Relaxed structures: GdFe2Ge2

Films of GdFe2Ge2 with (100) faces were cut to different thicknesses. Each has the bulk's composition, and bare surfaces. Indices refer to the conventional cell of the ordered crystal (I4/mmm). The in-plane lattice was held at the bulk's, and all atoms relaxed.

GdFe2Ge2 (I4/mmm), spin-polarized, relaxed in PBEsol (VASP):
{"group": "I4/mmm", "cell": {"a": 3.985, "c": 9.86}, "sites": [["Fe", "4d", 0, 0.5, 0.25], ["Gd", "2a", 0, 0, 0], ["Ge", "4e", 0, 0, 0.3679]]}

The (100) surface of GdFe2Ge2 (I4/mmm), 4.0 Å film, spin-polarized, relaxed in PBEsol (VASP):
10
Lattice="9.8602 0 0 0 3.9848 0 0 0 14.9923" pbc="T T F"
Ge 1.329 1.992 6.077
Ge 8.531 1.992 6.077
Fe 2.375 0 6.862
Fe 7.485 0 6.862
Gd 4.93 1.992 6.942
Gd 0 0 8.051
Fe 2.555 1.992 8.13
Fe 7.305 1.992 8.13
Ge 3.601 0 8.916
Ge 6.26 0 8.916

The (100) surface of GdFe2Ge2 (I4/mmm), 6.0 Å film, spin-polarized, relaxed in PBEsol (VASP):
15
Lattice="9.8602 0 0 0 3.9848 0 0 0 16.9847" pbc="T T F"
Ge 1.285 1.992 6.305
Ge 8.575 1.992 6.305
Gd 4.93 1.992 6.567
Fe 2.317 0 6.809
Fe 7.543 0 6.809
Gd 0 0 8.492
Ge 3.773 0 8.492
Ge 6.087 0 8.492
Fe 2.443 1.992 8.492
Fe 7.417 1.992 8.492
Fe 2.317 0 10.176
Fe 7.543 0 10.176
Gd 4.93 1.992 10.417
Ge 1.285 1.992 10.68
Ge 8.575 1.992 10.68

The (100) surface of GdFe2Ge2 (I4/mmm), 8.0 Å film, spin-polarized, relaxed in PBEsol (VASP):
20
Lattice="9.8602 0 0 0 3.9848 0 0 0 18.977" pbc="T T F"
Ge 1.355 1.992 6.199
Ge 8.505 1.992 6.199
Gd 4.93 1.992 6.721
Fe 2.43 0 6.804
Fe 7.43 0 6.804
Gd 0 0 8.229
Fe 2.491 1.992 8.311
Fe 7.37 1.992 8.311
Ge 3.704 0 8.73
Ge 6.156 0 8.73
Ge 1.226 1.992 10.247
Ge 8.634 1.992 10.247
Fe 2.44 0 10.666
Fe 7.421 0 10.666
Gd 4.93 1.992 10.748
Fe 2.5 1.992 12.173
Fe 7.36 1.992 12.173
Gd 0 0 12.256
Ge 3.575 0 12.778
Ge 6.286 0 12.778
